Relaxed structures: Co2Ni2Cu3

The amount of Fe in Co2Ni2Cu3 was varied, by putting it in place of one Ni atom (site 1 of 2) in cells of 28 and 14 atoms. In each cell the atoms and the lattice relaxed.

Co2Ni2Cu3 (R3m), spin-polarized, relaxed in PBEsol:
{"group": "R3m", "cell": {"a": 2.471, "c": 42.708}, "sites": [["Co", "3a", 0, 0, 0.2868], ["Co", "3a", 0, 0, 0.9983], ["Cu", "3a", 0, 0, 0.4293], ["Cu", "3a", 0, 0, 0.5712], ["Cu", "3a", 0, 0, 0.7139], ["Ni", "3a", 0, 0, 0.1438], ["Ni", "3a", 0, 0, 0.8568]]}

Fe substituting for Ni (site 1 of 2) in Co2Ni2Cu3 (R3m), 12.5% Fe, spin-polarized, relaxed in r2SCAN:
{"group": "R3m", "cell": {"a": 4.976, "c": 43.144}, "sites": [["Co", "3a", 0, 0, 0.0017], ["Co", "3a", 0, 0, 0.7134], ["Co", "9b", 0.0002, 0.5001, 0.7133], ["Co", "9b", 0.167, 0.334, 0.3349], ["Cu", "3a", 0, 0, 0.2863], ["Cu", "3a", 0, 0, 0.4285], ["Cu", "3a", 0, 0, 0.5704], ["Cu", "9b", 0.0002, 0.5001, 0.286], ["Cu", "9b", 0.1668, 0.3336, 0.7623], ["Cu", "9b", 0.1672, 0.3345, 0.9044], ["Fe", "3a", 0, 0, 0.8553], ["Ni", "3a", 0, 0, 0.1437], ["Ni", "9b", 0.0014, 0.5007, 0.8562], ["Ni", "9b", 0.0015, 0.5007, 0.1432]]}

Fe substituting for Ni (site 1 of 2) in Co2Ni2Cu3 (R3m), 12.5% Fe, spin-polarized, relaxed in PBEsol:
{"group": "R3m", "cell": {"a": 4.947, "c": 42.786}, "sites": [["Co", "3a", 0, 0, 0.0019], ["Co", "3a", 0, 0, 0.7132], ["Co", "9b", 0.1667, 0.3335, 0.0465], ["Co", "9b", 0.1669, 0.3338, 0.3351], ["Cu", "3a", 0, 0, 0.2865], ["Cu", "3a", 0, 0, 0.4284], ["Cu", "3a", 0, 0, 0.5707], ["Cu", "9b", 0.1667, 0.3333, 0.6196], ["Cu", "9b", 0.1667, 0.3335, 0.762], ["Cu", "9b", 0.1669, 0.3338, 0.9043], ["Fe", "3a", 0, 0, 0.855], ["Ni", "3a", 0, 0, 0.1432], ["Ni", "9b", 0.0005, 0.5003, 0.8564], ["Ni", "9b", 0.0009, 0.5005, 0.1431]]}

Fe substituting for Ni (site 1 of 2) in Co2Ni2Cu3 (R3m), 25% Fe, spin-polarized, relaxed in r2SCAN:
14
Lattice="2.4927 0 0 -1.2464 -2.1587 0 0 -1.4392 -28.7982" pbc="T T T"
Co 0 -1.439 -28.769
Co 0 -2.878 -26.826
Cu 1.246 -2.159 -24.723
Ni 0 -1.439 -22.648
Fe 0 -2.878 -20.631
Cu 1.246 -2.159 -18.485
Cu 0 -1.439 -16.391
Co 1.246 -0.72 -14.284
Co 1.246 -2.159 -12.343
Cu 0 -1.439 -10.241
Ni 1.246 -0.72 -8.184
Ni 1.246 -2.159 -6.22
Cu 0 -1.439 -4.164
Cu 1.246 -0.72 -2.077

Fe substituting for Ni (site 1 of 2) in Co2Ni2Cu3 (R3m), 25% Fe, spin-polarized, relaxed in PBEsol:
14
Lattice="2.477 0 0 -1.2385 -2.1451 0 0 -1.4301 -28.5451" pbc="T T T"
Co 0 -1.43 -28.496
Co 0 -2.86 -26.588
Cu 1.238 -2.145 -24.499
Ni 0 -1.43 -22.433
Fe 0 -2.86 -20.45
Cu 1.238 -2.145 -18.339
Cu 0 -1.43 -16.253
Co 1.238 -0.715 -14.165
Co 1.238 -2.145 -12.255
Cu 0 -1.43 -10.169
Ni 1.238 -0.715 -8.129
Ni 1.238 -2.145 -6.156
Cu 0 -1.43 -4.118
Cu 1.238 -0.715 -2.038
